Relaxed structures: WMoSeTe3

In WMoSeTe3, one Mo atom in 4 was replaced by V, Nb or Bi. All runs used one cell of 24 atoms, in which the atoms and the lattice relaxed.

V substituting for Mo in WMoSeTe3 (P3m1), 1 in 4, relaxed in rev-vdW-DF2 (VASP):
{"group": "P3m1", "cell": {"a": 6.981, "c": 13.629}, "sites": [["Mo", "3d", 0.5004, 0.0008, 0.2643], ["Se", "1c", "2/3", "1/3", 0.3798], ["Se", "3d", 0.1633, 0.3266, 0.3765], ["Te", "1a", 0, 0, 0.6083], ["Te", "1a", 0, 0, 0.8781], ["Te", "1c", "2/3", "1/3", 0.1285], ["Te", "3d", 0.0004, 0.5002, 0.6079], ["Te", "3d", 0.1649, 0.3299, 0.1296], ["Te", "3d", 0.5001, 0.0001, 0.8782], ["V", "1a", 0, 0, 0.2642], ["W", "1c", "2/3", "1/3", 0.7427], ["W", "3d", 0.1668, 0.3336, 0.7429]]}

Nb substituting for Mo in WMoSeTe3 (P3m1), 1 in 4, relaxed in rev-vdW-DF2 (VASP):
{"group": "P3m1", "cell": {"a": 7.007, "c": 13.659}, "sites": [["Mo", "3d", 0.0024, 0.5012, 0.2638], ["Nb", "1a", 0, 0, 0.265], ["Se", "1c", "2/3", "1/3", 0.3773], ["Se", "3d", 0.1689, 0.3378, 0.38], ["Te", "1a", 0, 0, 0.609], ["Te", "1a", 0, 0, 0.8776], ["Te", "1c", "2/3", "1/3", 0.1296], ["Te", "3d", 0.0002, 0.5001, 0.6087], ["Te", "3d", 0.1686, 0.3372, 0.1266], ["Te", "3d", 0.5001, 0.0003, 0.8776], ["W", "1c", "2/3", "1/3", 0.7427], ["W", "3d", 0.1668, 0.3336, 0.743]]}

Bi substituting for Mo in WMoSeTe3 (P3m1), 1 in 4, spin-polarized, relaxed in rev-vdW-DF2 (VASP):
{"group": "P3m1", "cell": {"a": 7.126, "c": 13.77}, "sites": [["Bi", "1a", 0, 0, 0.2806], ["Mo", "3d", 0.0076, 0.5038, 0.2592], ["Se", "1c", "2/3", "1/3", 0.3688], ["Se", "3d", 0.1877, 0.3753, 0.3857], ["Te", "1a", 0, 0, 0.6124], ["Te", "1a", 0, 0, 0.8754], ["Te", "1c", "2/3", "1/3", 0.1294], ["Te", "3d", 0.1791, 0.3583, 0.1189], ["Te", "3d", 0.5001, 0.0001, 0.8758], ["Te", "3d", 0.5005, 0.001, 0.6127], ["W", "1c", "2/3", "1/3", 0.7446], ["W", "3d", 0.1669, 0.3337, 0.7441]]}
